Relaxed structures from a DFT study of Be on Sn's site in SnO2 (P42/mnm)

They can include metastable forms and reference structures, such as a clean host or a free molecule. Learned potentials proposed many of the starting structures, and made any amorphous part.

A periodic cell (BeO48Sn23), relaxed in HSE06:
72
Lattice="9.5187 0 0 0 9.5187 0 0 0 9.6027" pbc="T T T"
Be 8.887 0.143 0.046
O 3.173 3.139 0.001
O 8.041 3.335 0.002
O 1.475 6.22 0.008
O 8.112 8.174 0.021
O 1.196 0.492 0.64
Sn 2.446 7.157 1.546
O 8.433 0.831 1.554
O 3.823 0.89 1.605
Sn 2.313 2.253 1.629
Sn 7.131 2.369 1.595
O 0.896 3.752 1.563
O 5.67 3.835 1.573
O 3.844 5.644 1.556
O 8.615 5.686 1.581
Sn 7.182 7.192 1.568
O 5.694 8.62 1.592
O 1.151 8.914 1.611
O 1.431 6.281 3.116
Sn 9.43 0.082 3.202
O 6.188 1.494 3.221
O 3.303 3.272 3.154
O 8.073 3.287 3.195
Sn 0.003 4.761 3.173
Sn 4.77 4.763 3.179
O 6.235 6.241 3.166
O 3.349 8.032 3.172
O 8.111 8.048 3.189
Sn 4.779 9.516 3.2
O 1.378 1.513 3.257
O 3.822 0.909 4.792
Sn 2.393 2.401 4.765
Sn 7.136 2.393 4.817
O 0.942 3.868 4.772
O 5.715 3.884 4.788
O 3.841 5.693 4.756
O 8.598 5.674 4.782
Sn 7.157 7.143 4.789
Sn 2.355 7.171 4.762
O 0.922 8.648 4.769
O 5.716 8.615 4.784
O 8.583 0.938 4.862
O 3.369 3.351 6.307
O 1.498 6.163 6.345
O 1.468 1.533 6.402
O 6.202 1.474 6.413
O 8.074 3.304 6.418
Sn 0.007 4.762 6.383
Sn 4.805 4.839 6.379
O 6.253 6.261 6.424
O 3.369 8.009 6.354
O 8.062 8.09 6.382
Sn 4.77 9.504 6.385
Sn 0.034 0.005 6.498
Sn 2.499 2.48 7.854
O 0.968 8.54 7.891
O 3.777 0.904 7.987
Sn 7.178 2.345 8.017
O 0.935 3.788 8.006
O 5.655 3.82 7.99
O 3.799 5.633 8.003
O 8.643 5.698 7.991
Sn 2.345 7.168 7.963
Sn 7.231 7.225 8.025
O 5.706 8.639 7.995
O 8.622 0.9 8.181
Sn 4.763 0.005 9.591
O 6.149 1.506 9.593
Sn 0.011 4.765 9.593
Sn 4.804 4.776 9.577
O 6.261 6.25 9.576
O 3.376 8.018 9.564

A periodic cell (BeO48Sn23, charge -1, net moment 1 μB), relaxed in HSE06:
72
Lattice="9.5187 0 0 0 9.5187 0 0 0 9.6027" pbc="T T T"
Sn 4.737 0.007 0
Be 9.453 0.784 0
O 1.377 1.503 0
O 6.184 1.479 0
O 3.286 3.279 0
O 8.034 3.368 0
Sn 0.016 4.771 0
Sn 4.724 4.751 0
O 1.485 6.183 0
O 6.215 6.215 0
O 3.345 8.035 0.001
O 8.053 8.121 0.001
O 8.671 0.989 1.462
O 3.827 0.913 1.605
Sn 2.338 2.352 1.593
Sn 7.168 2.366 1.589
O 0.903 3.843 1.606
O 5.683 3.838 1.601
O 3.831 5.691 1.603
O 8.603 5.719 1.593
Sn 7.096 7.1 1.637
Sn 2.334 7.19 1.602
O 0.933 8.566 1.646
O 5.713 8.612 1.582
Sn 0.016 9.494 3.115
Sn 4.763 0.002 3.202
O 6.24 1.442 3.189
O 1.446 1.47 3.208
O 3.284 3.284 3.189
O 8.056 3.32 3.201
Sn 4.733 4.739 3.2
Sn 0.008 4.769 3.206
O 1.485 6.179 3.218
O 6.202 6.199 3.225
O 3.353 8.039 3.216
O 8.014 8.074 3.189
O 3.849 0.934 4.802
O 8.611 0.896 4.801
Sn 2.365 2.372 4.802
Sn 7.165 2.36 4.802
O 0.905 3.827 4.801
O 5.668 3.802 4.802
O 3.828 5.66 4.802
O 8.594 5.697 4.801
Sn 2.372 7.154 4.801
Sn 7.142 7.158 4.802
O 0.907 8.591 4.802
O 5.693 8.612 4.802
Sn 4.763 0.002 6.402
O 6.24 1.442 6.414
O 1.445 1.471 6.396
O 3.284 3.284 6.414
O 8.057 3.319 6.402
Sn 4.733 4.739 6.403
Sn 0.008 4.769 6.397
O 1.485 6.18 6.386
O 6.202 6.199 6.379
O 3.354 8.038 6.388
O 8.014 8.074 6.415
Sn 0.015 9.495 6.488
O 3.827 0.913 7.998
Sn 2.338 2.352 8.011
Sn 7.168 2.366 8.014
O 0.903 3.844 7.997
O 5.683 3.838 8.003
O 3.831 5.69 8
O 8.603 5.718 8.009
Sn 7.096 7.099 7.966
Sn 2.335 7.19 8.002
O 0.935 8.569 7.957
O 5.714 8.612 8.023
O 8.67 0.988 8.14

A periodic cell (BeO48Sn23, charge -2), relaxed in HSE06:
72
Lattice="9.5187 0 0 0 9.5187 0 0 0 9.6027" pbc="T T T"
O 1.367 1.508 0
O 6.182 1.477 0
O 3.293 3.282 0
O 8.036 3.35 0
Sn 4.73 4.749 0
Sn 9.517 4.79 0
O 1.481 6.187 0
O 6.17 6.164 0
O 3.341 8.029 0.001
O 7.993 8.022 0
Sn 4.752 9.51 0
O 8.673 0.998 1.477
O 3.817 0.922 1.601
Sn 2.339 2.357 1.591
Sn 7.161 2.362 1.594
O 0.912 3.842 1.601
O 5.67 3.81 1.61
O 3.808 5.672 1.61
O 8.593 5.67 1.617
Sn 2.343 7.178 1.604
Sn 7.154 7.164 1.564
O 5.658 8.606 1.609
O 0.992 8.591 1.686
Sn 0.016 9.5 3.121
O 6.231 1.439 3.196
O 1.445 1.489 3.216
O 3.297 3.297 3.192
O 8.056 3.305 3.208
Sn -0.001 4.762 3.202
Sn 4.759 4.764 3.196
O 1.482 6.171 3.222
O 6.223 6.224 3.19
O 3.356 8.022 3.229
O 8.028 8.087 3.198
Sn 4.751 9.513 3.2
O 3.842 0.934 4.801
O 8.617 0.904 4.801
Sn 2.376 2.39 4.802
Sn 7.16 2.353 4.801
O 0.903 3.831 4.802
O 5.685 3.819 4.802
O 3.842 5.668 4.802
O 8.59 5.691 4.802
Sn 2.362 7.15 4.802
Sn 7.139 7.158 4.802
O 0.915 8.601 4.802
O 5.691 8.618 4.802
O 6.231 1.439 6.407
O 1.445 1.489 6.387
O 3.297 3.297 6.411
O 8.056 3.305 6.395
Sn -0.001 4.762 6.401
Sn 4.759 4.764 6.408
O 1.481 6.172 6.382
O 6.223 6.224 6.413
O 3.356 8.022 6.375
O 8.028 8.087 6.405
Sn 4.751 9.513 6.403
Sn 0.016 9.5 6.482
O 0.991 8.592 7.919
O 3.817 0.922 8.002
Sn 2.339 2.357 8.012
Sn 7.16 2.363 8.009
O 0.912 3.843 8.003
O 5.67 3.81 7.994
O 3.807 5.673 7.994
O 8.592 5.67 7.986
Sn 2.342 7.179 8
Sn 7.154 7.165 8.039
O 5.658 8.606 7.995
O 8.672 0.999 8.125
Be 9.428 0.813 9.602

A periodic cell (BeO48Sn23, charge -1, net moment 1 μB), relaxed in HSE06:
72
Lattice="9.5187 0 0 0 9.5187 0 0 0 9.6027" pbc="T T T"
Be 9.415 0.832 0.022
O 3.297 3.278 0.003
Sn 4.772 4.717 0.018
O 6.181 6.17 0.002
O 8.667 1.002 1.466
Sn 7.173 7.176 1.549
O 3.81 0.908 1.599
Sn 2.341 2.356 1.592
Sn 7.156 2.362 1.593
O 0.916 3.847 1.595
O 5.673 3.814 1.625
O 3.804 5.677 1.59
O 8.604 5.678 1.612
Sn 2.34 7.183 1.607
O 0.986 8.595 1.648
O 5.662 8.604 1.599
Sn 0.021 9.499 3.088
O 6.221 1.441 3.19
O 1.442 1.485 3.213
O 3.293 3.304 3.196
O 8.053 3.312 3.199
Sn 0.002 4.76 3.2
Sn 4.739 4.791 3.192
O 1.475 6.186 3.229
O 6.221 6.233 3.183
O 3.339 8.029 3.237
O 8.031 8.093 3.192
Sn 4.753 9.507 3.198
O 8.589 0.935 4.748
O 3.838 0.925 4.803
Sn 2.38 2.385 4.799
Sn 7.135 2.377 4.784
O 0.907 3.827 4.81
O 5.678 3.829 4.785
O 3.836 5.684 4.822
O 8.598 5.692 4.803
Sn 2.345 7.163 4.813
Sn 7.138 7.151 4.793
O 0.891 8.621 4.812
O 5.681 8.606 4.813
Sn 4.748 0.004 6.407
Sn 9.439 0.072 6.396
O 1.447 1.445 6.407
O 6.244 1.434 6.401
O 3.296 3.287 6.408
O 8.062 3.284 6.391
Sn 4.786 4.736 6.392
Sn 9.51 4.758 6.4
O 1.47 6.194 6.413
O 6.231 6.223 6.408
O 3.291 8.06 6.422
O 8.056 8.089 6.414
O 1.017 8.603 7.925
O 3.806 0.916 8.005
Sn 2.345 2.37 8.018
Sn 7.16 2.357 8.011
O 0.916 3.846 8
O 5.686 3.803 7.99
O 3.862 5.619 7.997
O 8.596 5.672 7.982
Sn 2.451 7.05 8.012
Sn 7.142 7.157 8.04
O 5.652 8.601 7.991
O 8.681 0.977 8.122
O 1.362 1.5 9.596
O 6.181 1.479 9.599
O 8.038 3.34 9.598
Sn 9.506 4.783 9.601
O 1.468 6.203 9.584
O 3.329 8.025 9.582
O 8.03 8.027 9.573
Sn 4.751 9.514 9.602

A periodic cell (BeO48Sn23, charge +2), relaxed in DD-RSH-CAM:
72
Lattice="9.5187 0 0 0 9.5187 0 0 0 9.6027" pbc="T T T"
O 6.226 1.473 0.016
O 3.211 3.211 0.001
O 1.471 6.229 0.017
O 0.316 0.338 0.821
O 8.771 0.818 1.616
O 3.8 0.95 1.583
Sn 7.091 2.471 1.565
O 0.949 3.802 1.583
O 5.639 3.858 1.576
O 3.858 5.636 1.576
O 8.62 5.684 1.578
Sn 2.474 7.088 1.564
Sn 7.205 7.206 1.557
O 5.685 8.623 1.578
O 0.836 8.812 1.612
Sn 2.516 2.517 1.745
O 1.444 6.292 3.149
Sn 4.776 0.002 3.184
O 6.29 1.445 3.151
O 1.495 1.505 3.202
O 8.087 3.273 3.157
Sn 0 4.777 3.185
Sn 4.84 4.838 3.21
O 6.271 6.272 3.152
O 3.271 8.088 3.155
O 8.101 8.095 3.198
O 3.38 3.38 3.28
Sn 0.02 0.021 3.37
O 3.856 0.939 4.777
Sn 2.396 2.398 4.799
Sn 7.143 2.404 4.8
O 0.939 3.86 4.778
O 5.744 3.895 4.785
O 3.894 5.744 4.784
O 8.602 5.675 4.778
Sn 2.403 7.144 4.799
Sn 7.165 7.165 4.781
O 5.675 8.603 4.777
O 8.629 0.97 4.863
O 0.971 8.631 4.863
O 3.372 3.373 6.31
Sn 4.761 0 6.384
O 1.505 1.508 6.422
O 6.207 1.475 6.388
O 8.085 3.28 6.411
Sn 0 4.763 6.385
Sn 4.818 4.82 6.391
O 1.475 6.209 6.388
O 6.245 6.246 6.389
O 3.281 8.085 6.41
O 8.072 8.072 6.371
Sn 0.027 0.026 6.46
Sn 2.52 2.52 7.86
O 8.587 0.825 8.047
O 3.794 0.947 8.013
Sn 7.184 2.322 7.997
O 0.948 3.795 8.014
O 5.671 3.817 8.002
O 3.816 5.671 8.003
O 8.624 5.663 7.989
Sn 2.321 7.186 7.997
Sn 7.153 7.153 7.968
O 0.827 8.591 8.049
O 5.664 8.626 7.989
Be 9.12 9.124 8.992
O 8.077 8.074 9.519
Sn 4.768 0.012 9.589
O 8.095 3.276 9.601
Sn 0.011 4.768 9.589
Sn 4.812 4.811 9.563
O 6.248 6.249 9.589
O 3.279 8.092 9.602

A periodic cell (BeO48Sn23, charge +1, net moment 1 μB), relaxed in DD-RSH-CAM:
72
Lattice="9.5187 0 0 0 9.5187 0 0 0 9.6027" pbc="T T T"
Be 8.715 0.098 0.04
O 6.19 1.485 0.004
O 8.05 3.343 0.007
O 8.005 8.188 0.017
O 0.895 9.315 0.468
O 8.517 0.885 1.547
O 3.77 0.945 1.576
Sn 7.144 2.384 1.603
O 0.935 3.801 1.574
O 5.667 3.822 1.589
O 3.884 5.596 1.571
O 8.629 5.713 1.586
Sn 2.503 7.056 1.56
Sn 7.167 7.203 1.581
O 0.947 8.602 1.555
O 5.659 8.635 1.6
Sn 2.506 2.526 1.725
O 1.452 1.496 3.139
O 1.474 6.239 3.142
O 3.312 8.064 3.149
Sn 4.759 0.018 3.196
Sn 9.406 0.12 3.232
O 6.199 1.496 3.218
O 8.071 3.304 3.197
Sn 4.845 4.805 3.215
Sn 9.511 4.782 3.187
O 6.269 6.262 3.173
O 8.075 8.1 3.192
O 3.362 3.353 3.278
O 0.916 8.673 4.743
O 3.81 0.922 4.787
Sn 2.356 2.378 4.784
Sn 7.138 2.408 4.825
O 0.914 3.838 4.769
O 5.747 3.906 4.807
O 3.893 5.74 4.763
O 8.612 5.706 4.789
Sn 2.367 7.181 4.765
Sn 7.164 7.18 4.8
O 5.698 8.629 4.778
O 8.607 0.98 4.873
O 3.363 3.369 6.291
O 1.522 6.156 6.34
O 3.369 8.023 6.349
O 1.466 1.535 6.416
O 6.207 1.479 6.412
O 8.08 3.311 6.426
Sn 0.011 4.774 6.384
Sn 4.809 4.845 6.379
O 6.263 6.269 6.419
O 8.053 8.111 6.393
Sn 4.765 9.518 6.383
Sn 0.026 0.009 6.502
Sn 2.511 2.519 7.841
O 1.013 8.524 7.831
O 3.776 0.935 7.998
Sn 7.183 2.353 8.015
O 0.938 3.8 8.012
O 5.666 3.818 7.986
O 3.84 5.648 8.008
O 8.646 5.717 7.993
Sn 2.381 7.149 7.959
Sn 7.193 7.216 8.012
O 5.672 8.636 7.993
O 8.606 0.882 8.181
Sn 4.756 0.014 9.589
O 3.21 3.203 9.586
Sn 0.007 4.786 9.59
Sn 4.856 4.781 9.57
O 1.507 6.197 9.601
O 6.269 6.246 9.589
O 3.355 8.028 9.592

A periodic cell (BeO48Sn23), relaxed in DD-RSH-CAM:
72
Lattice="9.5187 0 0 0 9.5187 0 0 0 9.6027" pbc="T T T"
O 3.148 3.119 0.002
O 8.044 3.328 0.003
O 1.483 6.221 0.005
O 8.085 8.177 0.021
Be 8.856 0.15 0.053
O 1.182 0.476 0.678
Sn 2.448 7.157 1.547
O 8.424 0.837 1.57
O 3.827 0.891 1.605
Sn 2.315 2.251 1.644
Sn 7.127 2.37 1.602
O 0.893 3.752 1.562
O 5.665 3.836 1.571
O 3.854 5.65 1.553
O 8.624 5.691 1.582
Sn 7.178 7.193 1.572
O 5.686 8.618 1.594
O 1.141 8.908 1.634
O 1.446 6.272 3.119
Sn 9.432 0.08 3.204
O 6.188 1.495 3.225
O 3.3 3.277 3.157
O 8.064 3.296 3.196
Sn 0.004 4.759 3.173
Sn 4.771 4.763 3.179
O 6.241 6.238 3.166
O 3.345 8.034 3.173
O 8.097 8.054 3.19
Sn 4.779 9.517 3.2
O 1.386 1.508 3.264
O 3.829 0.913 4.793
Sn 2.392 2.403 4.765
Sn 7.136 2.396 4.815
O 0.932 3.863 4.772
O 5.711 3.883 4.788
O 3.853 5.695 4.754
O 8.606 5.679 4.781
Sn 7.158 7.144 4.788
Sn 2.358 7.17 4.765
O 0.914 8.641 4.763
O 5.713 8.613 4.784
O 8.587 0.941 4.861
O 3.367 3.357 6.304
O 1.506 6.158 6.342
O 3.372 8.008 6.35
O 1.474 1.532 6.398
O 6.21 1.474 6.411
O 8.069 3.305 6.419
Sn 0.009 4.765 6.382
Sn 4.807 4.836 6.376
O 6.257 6.257 6.42
O 8.057 8.088 6.382
Sn 4.77 9.504 6.383
Sn 0.032 0.001 6.487
Sn 2.5 2.481 7.844
O 0.988 8.531 7.847
O 3.796 0.914 7.982
Sn 7.177 2.345 8.018
O 0.938 3.8 8.001
O 5.655 3.822 7.993
O 3.815 5.635 8.004
O 8.645 5.698 7.992
Sn 2.357 7.161 7.956
Sn 7.226 7.223 8.02
O 5.697 8.635 7.994
O 8.612 0.89 8.17
Sn 4.764 0.006 9.59
O 6.159 1.502 9.596
Sn 0.013 4.767 9.592
Sn 4.819 4.79 9.577
O 6.268 6.252 9.576
O 3.363 8.028 9.564

A periodic cell (BeO48Sn23, charge -1, net moment 1 μB), relaxed in DD-RSH-CAM:
72
Lattice="9.5187 0 0 0 9.5187 0 0 0 9.6027" pbc="T T T"
Sn 4.732 0.004 0
Be 9.42 0.955 -0.001
O 1.36 1.545 0
O 6.193 1.472 0
O 3.289 3.276 0
O 8.044 3.346 0
Sn 4.728 4.746 0
Sn 0.015 4.773 0
O 1.479 6.192 0
O 6.209 6.205 0
O 3.34 8.03 0
O 8.012 8.069 0
O 8.673 1.017 1.48
O 3.823 0.91 1.605
Sn 2.339 2.361 1.595
Sn 7.154 2.375 1.595
O 5.676 3.835 1.603
O 0.9 3.851 1.608
O 3.836 5.676 1.603
O 8.595 5.71 1.592
Sn 7.081 7.088 1.643
Sn 2.353 7.171 1.608
O 5.7 8.606 1.581
O 0.985 8.549 1.732
Sn 0.02 9.496 3.127
O 6.235 1.445 3.19
O 1.448 1.485 3.209
O 3.284 3.284 3.188
O 8.046 3.323 3.206
Sn 4.734 4.737 3.206
Sn 0.005 4.77 3.207
O 1.499 6.162 3.223
O 6.201 6.198 3.232
O 3.377 8.014 3.226
O 8.011 8.075 3.182
Sn 4.761 9.515 3.202
O 3.844 0.927 4.802
O 8.614 0.894 4.801
Sn 2.364 2.376 4.802
Sn 7.165 2.356 4.802
O 0.897 3.826 4.802
O 5.667 3.798 4.802
O 3.832 5.649 4.802
O 8.601 5.704 4.801
Sn 2.372 7.149 4.802
Sn 7.148 7.168 4.802
O 0.91 8.592 4.802
O 5.701 8.623 4.802
O 6.236 1.445 6.413
O 1.447 1.486 6.395
O 3.284 3.284 6.415
O 8.046 3.323 6.397
Sn 4.734 4.737 6.397
Sn 0.005 4.769 6.397
O 1.498 6.162 6.381
O 6.201 6.198 6.371
O 3.377 8.014 6.377
O 8.011 8.075 6.421
Sn 4.761 9.515 6.401
Sn 0.021 9.496 6.477
O 0.985 8.55 7.872
O 3.823 0.91 7.998
Sn 2.339 2.361 8.008
Sn 7.154 2.375 8.008
O 5.676 3.835 8.001
O 0.901 3.851 7.995
O 3.835 5.677 8
O 8.596 5.709 8.011
Sn 7.081 7.087 7.96
Sn 2.353 7.172 7.996
O 5.701 8.606 8.023
O 8.673 1.017 8.123

A periodic cell (BeO48Sn23, charge -2), relaxed in DD-RSH-CAM:
72
Lattice="9.5187 0 0 0 9.5187 0 0 0 9.6027" pbc="T T T"
O 1.357 1.543 0
O 6.182 1.48 0
O 3.292 3.278 0
O 8.051 3.333 0
Sn 4.725 4.745 0
Sn 9.517 4.795 0
O 1.487 6.185 0
O 6.157 6.153 0
O 3.339 8.023 0
O 7.964 7.991 0
Sn 4.748 9.509 0
O 8.684 1.025 1.475
O 3.814 0.92 1.601
Sn 2.344 2.367 1.598
Sn 7.152 2.37 1.594
O 0.911 3.848 1.602
O 5.667 3.812 1.612
O 3.812 5.662 1.612
O 8.592 5.662 1.619
Sn 2.354 7.164 1.61
Sn 7.14 7.151 1.563
O 5.651 8.61 1.608
O 1.011 8.565 1.74
Sn 0.018 9.5 3.124
O 6.233 1.441 3.195
O 1.448 1.492 3.213
O 3.296 3.295 3.198
O 8.05 3.305 3.21
Sn -0.001 4.762 3.205
Sn 4.759 4.763 3.2
O 1.49 6.161 3.229
O 6.224 6.225 3.194
O 3.365 8.011 3.235
O 8.02 8.087 3.191
Sn 4.749 9.511 3.201
O 3.84 0.926 4.801
O 8.616 0.905 4.801
Sn 2.373 2.387 4.802
Sn 7.159 2.353 4.802
O 0.895 3.824 4.802
O 5.683 3.82 4.802
O 3.849 5.662 4.802
O 8.595 5.694 4.801
Sn 2.363 7.147 4.802
Sn 7.143 7.163 4.802
O 0.915 8.6 4.802
O 5.695 8.623 4.802
O 6.233 1.44 6.409
O 1.448 1.493 6.39
O 3.296 3.295 6.405
O 8.05 3.305 6.394
Sn -0.001 4.762 6.399
Sn 4.759 4.763 6.403
O 1.49 6.161 6.375
O 6.224 6.225 6.41
O 3.365 8.011 6.369
O 8.02 8.088 6.413
Sn 4.749 9.511 6.402
Sn 0.018 9.5 6.479
O 1.01 8.566 7.865
O 3.814 0.92 8.002
Sn 2.344 2.367 8.005
Sn 7.152 2.37 8.009
O 0.912 3.848 8.001
O 5.667 3.812 7.992
O 3.812 5.663 7.991
O 8.592 5.662 7.984
Sn 2.354 7.165 7.994
Sn 7.14 7.151 8.04
O 5.651 8.61 7.995
O 8.684 1.026 8.127
Be 9.416 0.942 9.601

A periodic cell (BeO48Sn23, charge -1, net moment 1 μB), relaxed in DD-RSH-CAM:
72
Lattice="9.5187 0 0 0 9.5187 0 0 0 9.6027" pbc="T T T"
Be 9.408 0.964 0.007
O 3.304 3.279 0.006
Sn 4.764 4.709 0.018
Sn 9.509 4.788 -0.001
O 6.16 6.146 0.003
Sn 4.752 9.512 0.001
O 8.687 1.025 1.46
O 3.81 0.909 1.597
Sn 2.349 2.366 1.599
Sn 7.152 2.366 1.593
O 5.67 3.809 1.627
O 0.92 3.854 1.597
O 3.808 5.664 1.602
O 8.601 5.667 1.615
Sn 2.356 7.164 1.615
Sn 7.15 7.152 1.559
O 5.65 8.6 1.603
O 1.014 8.567 1.706
Sn 0.024 9.495 3.091
O 6.227 1.438 3.187
O 1.446 1.487 3.211
O 3.295 3.297 3.201
O 8.05 3.308 3.2
Sn 0.002 4.759 3.202
Sn 4.742 4.781 3.199
O 1.484 6.173 3.236
O 6.224 6.228 3.19
O 3.351 8.017 3.245
O 8.027 8.091 3.188
Sn 4.752 9.507 3.199
O 3.837 0.919 4.804
O 8.592 0.93 4.75
Sn 2.373 2.38 4.799
Sn 7.138 2.374 4.783
O 0.903 3.828 4.811
O 5.677 3.825 4.79
O 3.841 5.674 4.82
O 8.601 5.696 4.803
Sn 2.347 7.159 4.81
Sn 7.146 7.161 4.795
O 0.892 8.621 4.819
O 5.684 8.611 4.813
Sn 4.75 0.003 6.405
Sn 9.442 0.071 6.393
O 6.242 1.435 6.398
O 1.448 1.453 6.409
O 3.295 3.284 6.401
O 8.055 3.29 6.386
Sn 4.78 4.737 6.388
Sn 9.508 4.758 6.4
O 1.471 6.199 6.411
O 6.231 6.225 6.403
O 3.302 8.046 6.413
O 8.051 8.092 6.424
O 1.033 8.603 7.891
O 3.802 0.915 8.005
Sn 2.355 2.387 8.01
Sn 7.151 2.365 8.001
O 5.678 3.8 7.983
O 0.92 3.858 7.997
O 3.857 5.613 7.991
O 8.593 5.668 7.982
Sn 2.455 7.052 8.01
Sn 7.119 7.137 8.037
O 5.639 8.599 7.989
O 8.686 1.01 8.103
O 1.366 1.549 9.591
O 6.188 1.477 9.596
O 8.046 3.329 9.594
O 1.473 6.206 9.582
O 3.33 8.019 9.584
O 7.977 7.981 9.581

A periodic cell (BeO48Sn23, charge -1, net moment 1 μB), relaxed in HSE06:
72
Lattice="9.5187 0 0 0 9.5187 0 0 0 9.6027" pbc="T T T"
Sn 4.737 0.012 0.002
O 1.496 1.49 0.029
O 6.182 1.481 0.006
O 8.039 3.337 0.005
Sn 0.004 4.767 0
O 1.492 6.188 0.02
O 3.315 8.052 0.019
O 8.017 8.155 0.007
O 8.54 0.836 1.481
O 3.846 0.925 1.619
Sn 2.364 2.382 1.567
Sn 7.164 2.358 1.597
O 5.718 3.833 1.613
O 0.918 3.869 1.611
O 3.896 5.661 1.608
O 8.602 5.714 1.598
Sn 2.463 7.074 1.589
Sn 7.143 7.172 1.583
O 5.67 8.602 1.604
O 0.912 8.502 1.676
Sn 4.761 0.01 3.203
Sn 9.448 0.077 3.203
O 1.43 1.461 3.187
O 6.232 1.456 3.212
O 3.296 3.289 3.198
O 8.087 3.277 3.202
Sn 4.782 4.734 3.209
Sn 9.515 4.769 3.197
O 1.458 6.23 3.185
O 6.233 6.223 3.196
O 3.32 8.051 3.191
O 8.074 8.069 3.193
O 3.825 0.921 4.801
Sn 2.365 2.38 4.81
Sn 7.145 2.381 4.816
O 0.914 3.839 4.79
O 5.691 3.841 4.816
O 3.835 5.682 4.779
O 8.594 5.682 4.799
Sn 7.133 7.141 4.804
Sn 2.359 7.173 4.796
O 0.9 8.625 4.787
O 5.691 8.612 4.792
O 8.585 0.927 4.851
O 1.424 1.486 6.411
O 6.208 1.466 6.403
O 3.288 3.297 6.417
O 8.079 3.295 6.413
Sn 0.012 4.763 6.404
Sn 4.727 4.78 6.409
O 1.489 6.177 6.367
O 6.216 6.224 6.407
O 3.336 8.045 6.376
O 8.035 8.075 6.39
Sn 4.761 9.516 6.402
Sn 0.019 9.498 6.51
O 3.842 0.916 7.99
Sn 2.345 2.348 8.048
Sn 7.157 2.363 8.009
O 5.706 3.846 7.979
O 0.915 3.855 8.005
O 3.842 5.714 8.011
O 8.611 5.709 8.003
Sn 2.339 7.177 7.995
Sn 7.161 7.176 8.01
O 0.926 8.532 7.952
O 5.673 8.602 8.008
O 8.518 0.848 8.139
Be 8.673 0.103 9.583
O 3.349 3.338 9.6
Sn 4.8 4.75 9.587
O 6.24 6.219 9.597
